Crystal record: La4FeRuRh2Ge8 (Cm)

This crystal was built from La2FeRhGe4 (Amm2) by replacing 50% of the Fe by Ru in an ordered pattern.

We optimised the atoms and lattice with plane-wave r2SCAN in VASP, keeping the symmetry. For comparison we relaxed it with PBEsol (VASP) and the machine-learned potential PET-OMat-S.

Computing times, on virtual CPUs of a shared Intel Xeon server
Method | k-points | One run
r2SCAN (VASP) | 6×6×4 | 38 min on 16 CPUs
PBEsol (VASP) | 6×6×4 | 3.9 min on 16 CPUs
SCAN+rVV10 (VASP) | 6×6×4 | 8.3 min on 16 CPUs
LAK (VASP) | 6×6×4 | 13 min on 8 CPUs
PET-OMat-S | n/a | under 1 s on 1 CPU
One run is the wall time to compute the 16-atom cell from scratch, at fixed geometry with those k-points, plus any analysis of its bands, orbitals and charges, which differs between methods.

The properties listed below are for a state with no moment on Fe. The density of states is a broadened average over interpolated bands, and can be 20% or more from the value at the Fermi level itself.

The crystal is monoclinic (Cm). Its primitive cell in extended XYZ format, in Å:
16
Lattice="-0.0002 4.2211 4.2801 -0.0002 -4.2211 4.2801 8.9454 0 -2.1405" pbc="T T T"
Ru 2.569 0 6.42
Fe 2.57 0 2.14
Ge 6.377 0 -0.003
Ge 6.386 0 4.269
Ge 3.741 0 0.056
Ge 3.739 0 4.224
Ge 1.416 2.054 2.139
Ge 1.416 -2.054 2.139
Ge 7.73 2.116 4.287
Ge 7.73 -2.116 4.287
Rh 2.579 2.111 4.279
Rh 2.579 -2.111 4.279
La 8.942 0 6.419
La 0 0 4.283
La 5.157 2.116 2.139
La 5.157 -2.116 2.139

Method | Formation energy (eV/atom) | Volume per atom (Å³) | Bulk modulus (GPa) | Density of states within 0.4 eV of E_F (states/eV per atom)
r2SCAN | −0.771 | 20.20 | n/a | 0.42
PBEsol | −0.769 | 19.65 | n/a | 0.49
PET-OMat-S | −0.730 | 20.50 | 90 | n/a

It has no band gap in r2SCAN. PBEsol in the program GPAW has no result, as it didn't converge within the allowed steps.

At 0 K, PET-OMat-S finds no imaginary vibration in a supercell of 64 atoms.